Pb2BeSTe2 (I4/mmm)

Pb2BeSTe2 was derived from Pb2CdSTe2 (I4/mmm; itself made from PbTe by substitution) by replacing Cd by Be.

Method
Structure relaxed by r2SCAN in the program VASP. Also run on that structure: the hybrid HSE06 (VASP). Relaxed separately: PBEsol (VASP).

Computing times, on virtual CPUs of a shared AMD EPYC server
Method | k-points | One run
r2SCAN (VASP) | 9×9×9 | 3.7 min on 6 CPUs
PBEsol (VASP) | 9×9×9 | 2.7 min on 1 CPU
TASK (VASP) | 9×9×9 | 7 min on 2 CPUs
HSE06 (VASP) | 5×5×5 | 13 min on 16 CPUs
One run is the wall time to compute the 6-atom cell from scratch, at fixed geometry with those k-points, plus any analysis of its bands, orbitals and charges, which differs between methods.

A machine-learned potential finds that this structure, once disturbed, distorts and gains at least 290 meV per atom. Spin-orbit coupling is left out of the properties listed below, though the crystal holds Pb and Te. The formation energy's elemental references include the S8 molecule.

Structure
data_Pb2BeSTe2
_symmetry_space_group_name_H-M 'I4/mmm'
_symmetry_Int_Tables_number 139
_cell_length_a 4.607
_cell_length_b 4.607
_cell_length_c 17.405
_cell_angle_alpha 90
_cell_angle_beta 90
_cell_angle_gamma 90
loop_
_atom_site_label
_atom_site_fract_x
_atom_site_fract_y
_atom_site_fract_z
S1 0 0 0
Be1 0 0 0.5
Te1 0 0 0.3653
Pb1 0 0 0.1486

Properties
Property | r2SCAN | HSE06 | PBEsol
Band gap (eV) | 1.25 | 1.54 | 0.65
Formation energy (eV/atom) | −0.269 | n/a | −0.130
Volume per atom (Å³) | 30.79 | n/a | 28.80
Harmonic-mean electron mass (m_e) | 0.300 | n/a | 0.254
Harmonic-mean hole mass (m_e) | 0.52 | n/a | 0.38

In r2SCAN the gap is indirect; the valence edge is mainly Te p and S p; the conduction edge is mainly Pb p and Be s. TASK in the program VASP disagrees on the band gap, giving 2.03 eV.

Stability
At 0 K, the machine-learned potential SevenNet-0 finds it unstable, with imaginary vibration at the zone centre (down to 336i cm⁻¹).